Relaxed structures: Sn2Ge3C

Films of Sn2Ge3C with (100) faces were cut to different thicknesses. Each has the bulk's composition, and bare surfaces. Indices refer to the conventional cell of the ordered crystal (Imm2). The in-plane lattice was held at the bulk's, and all atoms relaxed.

Sn2Ge3C (Imm2), relaxed in r2SCAN (our DFT code):
{"group": "Imm2", "cell": {"a": 3.931, "b": 11.9, "c": 5.685}, "sites": [["C", "2b", 0, 0.5, 0.9935], ["Ge", "2a", 0, 0, 0.6753], ["Ge", "4d", 0, 0.3625, 0.7944], ["Sn", "4d", 0, 0.1626, 0.9963]]}

Sn2Ge3C (Imm2), relaxed in LDA (CP2K):
{"group": "Imm2", "cell": {"a": 3.855, "b": 11.686, "c": 5.573}, "sites": [["C", "2b", 0, 0.5, 0.9934], ["Ge", "2a", 0, 0, 0.6752], ["Ge", "4d", 0, 0.3621, 0.7942], ["Sn", "4d", 0, 0.1622, 0.9965]]}

The (100) surface of Sn2Ge3C (Imm2), 3.9 Å film, relaxed in r2SCAN (our DFT code):
12
Lattice="11.8995 0 0 0 5.6831 0 0 0 14.9481" pbc="T T F"
Sn 3.787 3.068 5.884
Sn 8.112 3.068 5.884
Ge 5.95 4.196 7.06
C 0 3.128 7.238
Ge 1.71 3.926 7.406
Ge 10.189 3.926 7.406
Ge 4.239 1.085 7.542
Ge 7.66 1.085 7.542
C 5.95 0.286 7.71
Ge 0 1.354 7.888
Sn 2.162 0.226 9.065
Sn 9.737 0.226 9.065

The (100) surface of Sn2Ge3C (Imm2), 3.9 Å film, relaxed in PBEsol (our DFT code):
12
Lattice="11.8656 0 0 0 5.6832 0 0 0 14.9481" pbc="T T F"
Sn 3.789 3.081 5.895
Sn 8.077 3.081 5.895
Ge 5.933 4.182 7.112
C 0 3.129 7.205
Ge 1.711 3.92 7.41
Ge 10.155 3.92 7.41
Ge 4.222 1.079 7.538
Ge 7.644 1.079 7.538
C 5.933 0.287 7.743
Ge 0 1.34 7.836
Sn 2.144 0.239 9.053
Sn 9.722 0.239 9.053

The (100) surface of Sn2Ge3C (Imm2), 3.9 Å film, relaxed in LDA (CP2K):
12
Lattice="11.6866 0 0 0 5.5718 0 0 0 14.9481" pbc="T T F"
Sn 3.72 3.014 5.913
Sn 7.966 3.014 5.913
Ge 5.843 4.09 7.097
C 0 3.068 7.256
Ge 1.687 3.853 7.415
Ge 10 3.853 7.415
Ge 4.157 1.068 7.533
Ge 7.53 1.068 7.533
C 5.843 0.283 7.692
Ge 0 1.305 7.851
Sn 2.123 0.228 9.035
Sn 9.563 0.228 9.035

The (100) surface of Sn2Ge3C (Imm2), 5.8 Å film, relaxed in r2SCAN (our DFT code):
18
Lattice="11.8995 0 0 0 5.6831 0 0 0 16.8963" pbc="T T F"
Ge 1.351 3.854 6.194
Ge 10.548 3.854 6.194
Ge 5.95 5.057 6.571
Sn 3.95 3.172 6.687
Sn 7.949 3.172 6.687
C 0 2.768 7.073
C 5.95 0.128 8.448
Ge 4.263 1.179 8.448
Ge 7.637 1.179 8.448
Ge 0 1.428 8.448
Sn 2.135 5.292 8.448
Sn 9.765 5.292 8.448
C 0 2.768 9.824
Sn 3.95 3.172 10.209
Sn 7.949 3.172 10.209
Ge 5.95 5.057 10.326
Ge 1.351 3.854 10.702
Ge 10.548 3.854 10.702

The (100) surface of Sn2Ge3C (Imm2), 5.8 Å film, relaxed in PBEsol (our DFT code):
18
Lattice="11.8656 0 0 0 5.6832 0 0 0 16.8963" pbc="T T F"
Ge 1.349 3.827 6.182
Ge 10.517 3.827 6.182
Ge 5.933 5.137 6.553
Sn 3.966 3.21 6.732
Sn 7.9 3.21 6.732
C 0 2.746 7.083
C 5.933 0.125 8.448
Ge 4.233 1.157 8.448
Ge 7.632 1.157 8.448
Ge 0 1.402 8.448
Sn 2.113 5.25 8.448
Sn 9.752 5.25 8.448
C 0 2.746 9.813
Sn 3.966 3.21 10.164
Sn 7.9 3.21 10.164
Ge 5.933 5.137 10.344
Ge 1.349 3.827 10.714
Ge 10.517 3.827 10.714

The (100) surface of Sn2Ge3C (Imm2), 5.8 Å film, relaxed in LDA (CP2K):
18
Lattice="11.6866 0 0 0 5.5718 0 0 0 16.8963" pbc="T T F"
Ge 1.336 3.79 6.226
Ge 10.351 3.79 6.226
Ge 5.843 4.954 6.6
Sn 3.885 3.095 6.704
Sn 7.802 3.095 6.704
C 0 2.725 7.099
C 5.843 0.125 8.448
Ge 4.181 1.151 8.448
Ge 7.506 1.151 8.448
Ge 0 1.406 8.448
Sn 2.092 5.189 8.448
Sn 9.595 5.189 8.448
C 0 2.725 9.797
Sn 3.885 3.095 10.192
Sn 7.802 3.095 10.192
Ge 5.843 4.954 10.296
Ge 1.336 3.79 10.67
Ge 10.351 3.79 10.67

The (100) surface of Sn2Ge3C (Imm2), 7.8 Å film, relaxed in r2SCAN (our DFT code):
24
Lattice="11.8995 0 0 0 5.6831 0 0 0 18.8444" pbc="T T F"
Sn 4.03 2.73 6.065
Sn 7.87 2.73 6.065
Ge 1.699 3.845 6.887
Ge 10.201 3.845 6.887
C 0 3.063 7.023
Ge 5.95 4.349 7.142
Sn 1.986 0.205 8.405
Sn 9.914 0.205 8.405
Ge 4.356 1.306 8.401
Ge 7.544 1.306 8.401
C 5.95 0.098 8.533
Ge 0 1.893 8.536
C 0 2.939 10.311
Ge 5.95 4.734 10.309
Sn 3.964 3.047 10.44
Sn 7.936 3.047 10.44
Ge 1.594 4.147 10.443
Ge 10.306 4.147 10.443
Ge 0 1.508 11.703
C 5.95 0.221 11.822
Ge 4.251 1.003 11.958
Ge 7.648 1.003 11.958
Sn 1.92 5.572 12.779
Sn 9.979 5.572 12.779

The (100) surface of Sn2Ge3C (Imm2), 7.8 Å film, relaxed in PBEsol (our DFT code):
24
Lattice="11.8656 0 0 0 5.6832 0 0 0 18.8444" pbc="T T F"
Sn 4.046 2.709 6.116
Sn 7.82 2.709 6.116
Ge 1.72 3.833 6.911
Ge 10.145 3.833 6.911
C 0 3.082 6.983
Ge 5.933 4.316 7.228
Sn 1.995 0.235 8.375
Sn 9.87 0.235 8.375
Ge 4.366 1.315 8.465
Ge 7.5 1.315 8.465
Ge 0 1.904 8.494
C 5.933 0.089 8.588
C 0 2.931 10.257
Ge 1.567 4.157 10.379
Ge 10.298 4.157 10.379
Ge 5.933 4.746 10.35
Sn 3.938 3.077 10.469
Sn 7.928 3.077 10.469
Ge 0 1.474 11.616
C 5.933 0.24 11.862
Ge 4.212 0.991 11.933
Ge 7.653 0.991 11.933
Sn 1.887 5.551 12.729
Sn 9.979 5.551 12.729

The (100) surface of Sn2Ge3C (Imm2), 7.8 Å film, relaxed in LDA (CP2K):
24
Lattice="11.6866 0 0 0 5.5718 0 0 0 18.8444" pbc="T T F"
Sn 3.972 2.66 6.121
Sn 7.714 2.66 6.121
Ge 1.685 3.775 6.914
Ge 10.002 3.775 6.914
C 0 3.036 7.078
Ge 5.843 4.251 7.194
Sn 1.96 0.206 8.408
Sn 9.727 0.206 8.408
Ge 4.282 1.285 8.436
Ge 7.405 1.285 8.436
Ge 0 1.844 8.532
C 5.843 0.089 8.568
C 0 2.875 10.277
Ge 5.843 4.63 10.313
Sn 3.884 2.992 10.436
Sn 7.803 2.992 10.436
Ge 1.561 4.071 10.408
Ge 10.125 4.071 10.408
Ge 0 1.466 11.65
C 5.843 0.251 11.766
Ge 4.159 0.989 11.93
Ge 7.528 0.989 11.93
Sn 1.871 5.445 12.723
Sn 9.816 5.445 12.723

The (100) surface of Sn2Ge3C (Imm2), 9.7 Å film, relaxed in r2SCAN (our DFT code):
30
Lattice="11.8995 0 0 0 5.6831 0 0 0 20.7926" pbc="T T F"
Sn 4.027 2.779 5.983
Sn 7.872 2.779 5.983
Ge 1.699 3.749 6.981
Ge 10.201 3.749 6.981
C 0 2.976 7.111
Ge 5.95 4.307 7.183
Ge 4.379 1.329 8.306
Ge 7.521 1.329 8.306
Sn 2.01 0.203 8.411
Sn 9.89 0.203 8.411
C 5.95 0.09 8.566
Ge 0 1.862 8.688
Sn 4.055 2.905 10.396
Sn 7.844 2.905 10.396
C 0 2.98 10.396
Ge 1.683 4.074 10.396
Ge 10.216 4.074 10.396
Ge 5.95 4.809 10.396
Ge 0 1.862 12.105
C 5.95 0.09 12.226
Sn 2.01 0.203 12.382
Sn 9.89 0.203 12.382
Ge 4.379 1.329 12.487
Ge 7.521 1.329 12.487
Ge 5.95 4.307 13.61
C 0 2.976 13.681
Ge 1.699 3.749 13.811
Ge 10.201 3.749 13.811
Sn 4.027 2.779 14.81
Sn 7.872 2.779 14.81

The (100) surface of Sn2Ge3C (Imm2), 9.7 Å film, relaxed in PBEsol (our DFT code):
30
Lattice="11.8656 0 0 0 5.6832 0 0 0 20.7926" pbc="T T F"
Sn 4.025 2.788 5.997
Sn 7.84 2.788 5.997
Ge 1.717 3.728 7.048
Ge 10.149 3.728 7.048
C 0 2.976 7.124
Ge 5.933 4.281 7.236
Ge 4.384 1.344 8.301
Ge 7.482 1.344 8.301
Sn 2.019 0.214 8.44
Sn 9.846 0.214 8.44
C 5.933 0.094 8.574
Ge 0 1.862 8.702
Sn 4.061 2.913 10.396
Sn 7.805 2.913 10.396
C 0 2.971 10.396
Ge 1.68 4.052 10.396
Ge 10.186 4.052 10.396
Ge 5.933 4.836 10.396
Ge 0 1.862 12.09
C 5.933 0.094 12.218
Sn 2.019 0.214 12.352
Sn 9.846 0.214 12.352
Ge 4.384 1.344 12.491
Ge 7.482 1.344 12.491
Ge 5.933 4.281 13.556
C 0 2.976 13.668
Ge 1.717 3.728 13.745
Ge 10.149 3.728 13.745
Sn 4.025 2.788 14.796
Sn 7.84 2.788 14.796

The (100) surface of Sn2Ge3C (Imm2), 9.7 Å film, relaxed in LDA (CP2K):
30
Lattice="11.6866 0 0 0 5.5718 0 0 0 20.7926" pbc="T T F"
Sn 3.966 2.712 6.041
Sn 7.721 2.712 6.041
Ge 1.683 3.678 7.021
Ge 10.003 3.678 7.021
C 0 2.95 7.197
Ge 5.843 4.215 7.238
Ge 4.298 1.313 8.341
Ge 7.388 1.313 8.341
Sn 1.98 0.194 8.443
Sn 9.706 0.194 8.443
C 5.843 0.094 8.594
Ge 0 1.81 8.713
C 0 2.908 10.396
Sn 3.986 2.854 10.396
Sn 7.7 2.854 10.396
Ge 1.656 3.989 10.396
Ge 10.031 3.989 10.396
Ge 5.843 4.724 10.396
Ge 0 1.81 12.08
C 5.843 0.094 12.199
Sn 1.98 0.194 12.349
Sn 9.706 0.194 12.349
Ge 4.298 1.313 12.452
Ge 7.388 1.313 12.452
C 0 2.95 13.596
Ge 5.843 4.215 13.555
Ge 1.683 3.678 13.772
Ge 10.003 3.678 13.772
Sn 3.966 2.712 14.751
Sn 7.721 2.712 14.751
